Relaxed structures: TiO2

In TiO2, every Ti atom was replaced by Si, V, Zr or Hf. Each began in the structure of TiO2, and the atoms and the lattice relaxed within its symmetry.

TiO2 (Pnma), relaxed in revTPSS (VASP):
{"group": "Pnma", "cell": {"a": 5.977, "b": 3.773, "c": 9.087}, "sites": [["O", "4c", 0.0359, 0.25, 0.4173], ["O", "4c", 0.2409, 0.75, 0.2339], ["Ti", "4c", 0.0016, 0.75, 0.3648]]}

SiO2 (Pnma), relaxed in PBEsol (Quantum ESPRESSO):
{"group": "Pnma", "cell": {"a": 5.247, "b": 3.54, "c": 7.601}, "sites": [["O", "4c", 0.0224, 0.75, 0.5859], ["O", "4c", 0.1642, 0.75, 0.2049], ["Si", "4c", 0.043, 0.25, 0.6365]]}

SiO2 (Pnma), relaxed in revTPSS (VASP):
{"group": "Pnma", "cell": {"a": 5.319, "b": 3.551, "c": 7.66}, "sites": [["O", "4c", 0.0186, 0.75, 0.5857], ["O", "4c", 0.1796, 0.75, 0.2125], ["Si", "4c", 0.0353, 0.25, 0.6368]]}

VO2 (Pnma), spin-polarized, relaxed in revTPSS (VASP):
{"group": "Pnma", "cell": {"a": 5.987, "b": 3.848, "c": 8.412}, "sites": [["O", "4c", 0.0022, 0.75, 0.5875], ["O", "4c", 0.248, 0.75, 0.2495], ["V", "4c", 0.001, 0.25, 0.6356]]}

ZrO2 (Pnma), relaxed in PBEsol (Quantum ESPRESSO):
{"group": "Pnma", "cell": {"a": 6.491, "b": 4.006, "c": 9.677}, "sites": [["O", "4c", 0.0008, 0.75, 0.5814], ["O", "4c", 0.2485, 0.75, 0.2495], ["Zr", "4c", 0.0009, 0.25, 0.6384]]}

ZrO2 (Pnma), relaxed in revTPSS (VASP):
{"group": "Pnma", "cell": {"a": 6.534, "b": 4.036, "c": 9.755}, "sites": [["O", "4c", 0.002, 0.75, 0.5812], ["O", "4c", 0.2463, 0.75, 0.2487], ["Zr", "4c", 0.0022, 0.25, 0.6385]]}

HfO2 (Pnma), relaxed in PBEsol (Quantum ESPRESSO):
{"group": "Pnma", "cell": {"a": 6.444, "b": 3.984, "c": 9.629}, "sites": [["Hf", "4c", 0.001, 0.25, 0.6379], ["O", "4c", 0.0008, 0.75, 0.5815], ["O", "4c", 0.2484, 0.75, 0.2494]]}

HfO2 (Pnma), relaxed in revTPSS (VASP):
{"group": "Pnma", "cell": {"a": 6.446, "b": 3.995, "c": 9.643}, "sites": [["Hf", "4c", 0.0005, 0.25, 0.6378], ["O", "4c", 0.0004, 0.75, 0.5816], ["O", "4c", 0.2492, 0.75, 0.2497]]}

ZrO2 (Pnma), held on the lattice of TiO2, relaxed in PBEsol (Quantum ESPRESSO):
{"group": "Pnma", "cell": {"a": 5.888, "b": 3.718, "c": 9.022}, "sites": [["O", "4c", 0.0171, 0.25, 0.4078], ["O", "4c", 0.0749, 0.75, 0.1743], ["Zr", "4c", 0.0999, 0.25, 0.6387]]}

ZrO2 (Pnma), held on the lattice of TiO2, relaxed in revTPSS (VASP):
{"group": "Pnma", "cell": {"a": 5.979, "b": 3.773, "c": 9.087}, "sites": [["O", "4c", 0.0123, 0.25, 0.4087], ["O", "4c", 0.0813, 0.75, 0.1765], ["Zr", "4c", 0.097, 0.25, 0.6389]]}
